Relaxed structures: Ba3Sn2O7

In Ba3Sn2O7, one Ba atom in 6 (8-fold site) was replaced by Na or K. All runs used one cell of 24 atoms, in which the atoms and the lattice relaxed.

Ba3Sn2O7 (P2/m), relaxed in r2SCAN:
{"group": "P2/m", "cell": {"a": 4.161, "b": 4.073, "c": 11.348, "beta": 100.56}, "sites": [["Ba", "1a", 0, 0, 0], ["Ba", "2m", 0.1796, 0, 0.3593], ["O", "1e", 0.5, 0.5, 0], ["O", "2m", 0.4073, 0, 0.8145], ["O", "2n", 0.0923, 0.5, 0.1848], ["O", "2n", 0.3148, 0.5, 0.6294], ["Sn", "2n", 0.4064, 0.5, 0.8128]]}

Ba3Sn2O7 (started in P2/m), relaxed in PBEsol (doubtful: it relaxed to a cell whose proportions differ from the given one's by over 8%):
{"group": "Cmmm", "cell": {"a": 4.152, "b": 22.115, "c": 4.065}, "sites": [["Ba", "2a", 0, 0, 0], ["Ba", "4i", 0, 0.1796, 0], ["O", "2c", 0, 0.5, 0.5], ["O", "4i", 0, 0.4067, 0], ["O", "4j", 0, 0.0927, 0.5], ["O", "4j", 0, 0.3132, 0.5], ["Sn", "4j", 0, 0.4057, 0.5]]}

Ba3Sn2O7 (started in P2/m), relaxed in r2SCAN+D3(BJ)-ATM:
{"group": "Cmmm", "cell": {"a": 4.158, "b": 22.054, "c": 4.06}, "sites": [["Ba", "2a", 0, 0, 0], ["Ba", "4i", 0, 0.1813, 0], ["O", "2c", 0, 0.5, 0.5], ["O", "4i", 0, 0.4063, 0], ["O", "4j", 0, 0.0932, 0.5], ["O", "4j", 0, 0.3127, 0.5], ["Sn", "4j", 0, 0.4055, 0.5]]}

Ba3Sn2O7 (P2/m), relaxed in HSE12:
{"group": "P2/m", "cell": {"a": 4.12, "b": 4.064, "c": 11.662, "beta": 100.16}, "sites": [["Ba", "1a", 0, 0, 0], ["Ba", "2m", 0.1738, 0, 0.348], ["O", "1e", 0.5, 0.5, 0], ["O", "2m", 0.4105, 0, 0.8207], ["O", "2n", 0.0894, 0.5, 0.179], ["O", "2n", 0.3211, 0.5, 0.6418], ["Sn", "2n", 0.4095, 0.5, 0.8189]]}

Ba3Sn2O7 (P2/m), relaxed in HSE06:
{"group": "P2/m", "cell": {"a": 4.131, "b": 4.076, "c": 11.712, "beta": 100.15}, "sites": [["Ba", "1a", 0, 0, 0], ["Ba", "2m", 0.1733, 0, 0.347], ["O", "1e", 0.5, 0.5, 0], ["O", "2m", 0.4106, 0, 0.821], ["O", "2n", 0.0893, 0.5, 0.1787], ["O", "2n", 0.3213, 0.5, 0.6424], ["Sn", "2n", 0.4096, 0.5, 0.8191]]}

Na substituting for Ba (8-fold site) in Ba3Sn2O7 (P2/m), 1 in 6, spin-polarized, relaxed in r2SCAN (doubtful: the result may have an error that comes from the set-up or the analysis):
24
Lattice="-4.1773 0.0135 4.0527 4.1773 -0.0135 4.0527 2.0515 10.739 0" pbc="T T T"
Ba 0.003 0.02 0
O -0.04 6.664 1.803
Sn 2.095 2.113 2.023
Sn -0.039 8.692 2.005
O 2.05 8.705 1.997
O 0.002 2.103 2.053
O -2.089 0.042 2.197
O 2.01 4.152 2.237
Ba 0.002 0.013 4.053
O 2.15 1.881 4.053
O -2.116 2.287 4.053
Na 0.169 3.474 4.053
Ba 4.144 3.999 4.053
Ba 1.961 6.636 4.053
Ba -2.052 6.708 4.053
O -0.018 8.513 4.053
O 4.117 8.931 4.053
O -2.089 0.042 5.909
O 2.01 4.152 5.868
O 0.002 2.103 6.053
Sn 2.095 2.113 6.083
Sn -0.039 8.692 6.101
O 2.05 8.705 6.108
O -0.04 6.664 6.302

Na substituting for Ba (8-fold site) in Ba3Sn2O7 (P2/m), 1 in 6, spin-polarized, relaxed in PBEsol (doubtful: it relaxed to a cell whose proportions differ from the given one's by over 8%):
24
Lattice="-4.1888 0.0118 4.0398 4.1888 -0.0118 4.0398 2.0609 10.6009 0" pbc="T T T"
O -0.032 6.547 1.724
O 0.004 2.059 1.998
Sn 2.102 2.117 2.017
Sn -0.038 8.567 1.998
O 2.058 8.569 1.997
O -2.093 0.041 2.27
O 2.008 4.135 2.325
Ba -0.001 0.022 4.04
Ba 4.189 0.016 4.04
O 2.12 1.775 4.04
O -2.059 2.391 4.04
Na 0.193 3.46 4.04
Ba 4.141 3.96 4.04
Ba 1.967 6.503 4.04
Ba -2.081 6.613 4.04
O -0.027 8.301 4.04
O 4.15 8.898 4.04
O -2.093 0.041 5.809
O 2.008 4.135 5.755
O 0.004 2.059 6.081
Sn 2.102 2.117 6.063
Sn -0.038 8.567 6.082
O 2.058 8.569 6.083
O -0.032 6.547 6.356

Na substituting for Ba (8-fold site) in Ba3Sn2O7 (P2/m), 1 in 6, spin-polarized, relaxed in r2SCAN+D3(BJ)-ATM (doubtful: the result may have an error that comes from the set-up or the analysis):
24
Lattice="-4.1701 0.0119 4.0427 4.1701 -0.0119 4.0427 2.0518 10.6627 0" pbc="T T T"
Ba 0.004 0.021 0
O -0.038 6.592 1.799
O 0.003 2.096 2.041
Sn 2.091 2.111 2.018
Sn -0.036 8.62 1.999
O 2.049 8.633 1.999
O -2.085 0.041 2.19
O 2.006 4.149 2.23
Ba 0.003 0.015 4.043
O 2.141 1.878 4.043
O -2.1 2.287 4.043
Na 0.164 3.463 4.043
Ba 4.139 3.988 4.043
Ba -2.034 6.633 4.043
Ba 1.951 6.57 4.043
O -0.023 8.443 4.043
O 4.121 8.859 4.043
O -2.085 0.041 5.896
O 2.006 4.149 5.855
O 0.003 2.096 6.044
Sn 2.091 2.111 6.067
Sn -0.036 8.62 6.086
O 2.049 8.633 6.086
O -0.038 6.592 6.286

Na substituting for Ba (8-fold site) in Ba3Sn2O7 (P2/m), 1 in 6, spin-polarized, relaxed in HSE06 (doubtful: the result may have an error that comes from the set-up or the analysis):
24
Lattice="-4.1508 0.0117 4.0484 4.1508 -0.0117 4.0484 2.0437 10.9238 0" pbc="T T T"
Ba 0 0.004 0
O -0.036 6.844 1.802
O 0.002 2.134 2.032
Sn 2.082 2.083 2.017
Sn -0.034 8.859 2.004
O 2.042 8.896 2.011
O -2.074 0.037 2.208
O 2.002 4.136 2.262
O 2.128 1.872 4.048
O -2.098 2.323 4.048
Na 0.178 3.492 4.048
Ba 4.109 4.008 4.048
Ba 1.974 6.834 4.048
Ba -2.074 6.918 4.048
O -0.022 8.695 4.048
O 4.115 9.13 4.048
Ba 2.05 10.918 4.048
O 2.002 4.136 5.835
O -2.074 0.037 5.889
O 0.002 2.134 6.064
Sn 2.082 2.083 6.08
Sn -0.034 8.859 6.093
O 2.042 8.896 6.086
O -0.036 6.844 6.295

K substituting for Ba (8-fold site) in Ba3Sn2O7 (P2/m), 1 in 6, spin-polarized, relaxed in r2SCAN:
24
Lattice="-4.1688 0.0004 4.0712 4.1688 -0.0004 4.0712 2.0819 10.8798 0" pbc="T T T"
O -0.001 6.768 1.905
O -0.001 2.065 2.04
Sn 2.083 2.1 2.034
Sn -0.001 8.807 2.023
O 2.083 8.825 2.02
O -2.082 0.009 2.105
O 2.088 4.151 2.071
Ba -4.166 0.008 4.071
Ba 0.002 0.036 4.071
O 2.161 1.982 4.071
O -2.174 2.088 4.071
K 0.001 3.93 4.071
Ba 4.161 3.982 4.071
Ba -2.049 6.841 4.071
Ba 2.054 6.844 4.071
O 0.013 8.711 4.071
O 4.141 8.929 4.071
O -2.082 0.009 6.037
O -0.001 2.065 6.103
Sn 2.083 2.1 6.108
O 2.088 4.151 6.071
Sn -0.001 8.807 6.119
O 2.083 8.825 6.122
O -0.001 6.768 6.237

K substituting for Ba (8-fold site) in Ba3Sn2O7 (P2/m), 1 in 6, spin-polarized, relaxed in PBEsol (doubtful: it relaxed to a cell whose proportions differ from the given one's by over 8%):
24
Lattice="-4.1803 0.0031 4.0588 4.1803 -0.0031 4.0588 2.0808 10.7296 0" pbc="T T T"
O 0.001 6.644 1.778
O -0.003 2.027 2.041
Sn 2.086 2.105 2.029
Sn -0.005 8.674 2.017
O 2.085 8.676 1.997
O 2.104 4.144 2.15
O -2.084 0.01 2.204
Ba -4.172 0.024 4.059
Ba 0.003 0.047 4.059
O 2.171 1.864 4.059
O -2.205 2.17 4.059
K 0 3.881 4.059
Ba 4.145 3.941 4.059
Ba -2.089 6.734 4.059
Ba 2.079 6.713 4.059
O 0.019 8.448 4.059
O 4.13 8.917 4.059
O -2.084 0.01 5.914
O 2.104 4.144 5.968
O -0.003 2.027 6.077
Sn 2.086 2.105 6.089
Sn -0.005 8.674 6.101
O 2.085 8.676 6.121
O 0.001 6.644 6.339

K substituting for Ba (8-fold site) in Ba3Sn2O7 (P2/m), 1 in 6, spin-polarized, relaxed in r2SCAN+D3(BJ)-ATM:
24
Lattice="-4.164 0.001 4.0593 4.164 -0.001 4.0593 2.0781 10.7742 0" pbc="T T T"
O 0.001 6.67 1.893
O -0.001 2.06 2.042
Sn 2.081 2.096 2.027
Sn -0.002 8.708 2.016
O 2.079 8.725 2.011
O -2.08 0.01 2.103
O 2.084 4.147 2.07
Ba -4.161 0.009 4.059
Ba 0.002 0.036 4.059
O 2.166 1.973 4.059
O -2.177 2.087 4.059
K 0 3.909 4.059
Ba 4.153 3.969 4.059
Ba -2.043 6.745 4.059
Ba 2.041 6.746 4.059
O 0.015 8.605 4.059
O 4.133 8.834 4.059
O -2.08 0.01 6.015
O 2.084 4.147 6.049
O -0.001 2.06 6.076
Sn 2.081 2.096 6.091
Sn -0.002 8.708 6.102
O 2.079 8.725 6.107
O 0.001 6.67 6.226
